Relaxed structures: Ba3ZrHf2O9

In Ba3ZrHf2O9, one Hf atom in 4 was replaced by Fe, Nb or Bi. All runs used one cell of 30 atoms, in which the atoms and the lattice relaxed.

Fe substituting for Hf in Ba3ZrHf2O9 (P4/mmm), 1 in 4, spin-polarized, relaxed in PBEsol:
30
Lattice="-4.1423 0 -4.1423 -4.1423 0 4.1423 4.1423 12.2824 0" pbc="T T T"
Ba -2.071 2.056 -2.071
O -4.142 4.127 -2.077
Ba -2.071 6.244 -2.071
Ba -2.071 10.124 -2.071
O 0 12.253 -2.065
O 0 8.184 -2.046
O -4.142 2.021 0
O 0 2.097 0
O -6.219 4.127 0
Hf -4.142 4.111 0
O -2.066 4.127 0
Hf 0 4.153 0
O -4.142 6.143 0
O 0 6.325 0
Hf -4.142 8.183 0
O -2.046 8.184 0
Fe 0 8.184 0
O 2.046 8.184 0
O 0 10.031 0
O -4.142 10.225 0
Zr 0 12.23 0
Zr -4.142 12.272 0
O -2.065 12.253 0
O 2.065 12.253 0
O 0 8.184 2.046
Ba -2.071 2.056 2.071
O -4.142 4.127 2.077
Ba -2.071 6.244 2.071
Ba -2.071 10.124 2.071
O 0 12.253 2.065

Nb substituting for Hf in Ba3ZrHf2O9 (P4/mmm), 1 in 4, spin-polarized, relaxed in PBEsol:
30
Lattice="-4.1511 0 -4.1511 -4.1511 0 4.1511 4.1511 12.4552 0" pbc="T T T"
Ba -2.076 2.082 -2.076
O -4.151 4.175 -2.077
Ba -2.076 6.241 -2.076
Ba -2.076 10.362 -2.076
O 0 12.437 -2.074
O 0 8.298 -2.045
O -4.151 2.083 0
O 0 2.098 0
O -6.228 4.175 0
Hf -4.151 4.162 0
O -2.074 4.175 0
Hf 0 4.164 0
O -4.151 6.236 0
O 0 6.279 0
Hf -4.151 8.299 0
O -2.045 8.298 0
Nb 0 8.301 0
O 2.045 8.298 0
O 0 10.311 0
O -4.151 10.357 0
Zr -4.151 12.449 0
O -2.074 12.437 0
Zr 0 12.449 0
O 2.074 12.437 0
O 0 8.298 2.045
Ba -2.076 2.082 2.076
O -4.151 4.175 2.077
Ba -2.076 6.241 2.076
Ba -2.076 10.362 2.076
O 0 12.437 2.074

Bi substituting for Hf in Ba3ZrHf2O9 (P4/mmm), 1 in 4, spin-polarized, relaxed in PBEsol:
30
Lattice="-4.1792 0 -4.1792 -4.1792 0 4.1792 4.1792 12.6635 0" pbc="T T T"
O -0.446 8.437 -2.173
O -4.01 0.036 -2.093
Ba -2.096 2.122 -2.09
O -4.293 4.19 -2.087
Ba -2.096 6.253 -2.09
Ba -2.096 10.62 -2.09
O 2.166 8.437 -0.44
O -6.278 0.036 -0.176
O -2.099 4.19 -0.108
Zr -0.006 0 -0.001
Zr -4.185 0.059 -0.001
O -4.185 2.136 -0.001
O -0.006 2.107 -0.001
Hf -4.185 4.225 -0.001
Hf -0.006 4.167 -0.001
O -0.006 6.223 -0.001
O -4.185 6.313 -0.001
Hf -4.185 8.436 -0.001
Bi -0.006 8.437 -0.001
O -4.185 10.559 -0.001
O -0.006 10.654 -0.001
O -6.272 4.19 0.107
O -2.093 0.036 0.175
O -2.178 8.437 0.439
O -4.361 0.036 2.092
Ba -2.096 2.122 2.089
O -4.078 4.19 2.086
Ba -2.096 6.253 2.089
Ba -2.096 10.62 2.089
O 0.433 8.437 2.171
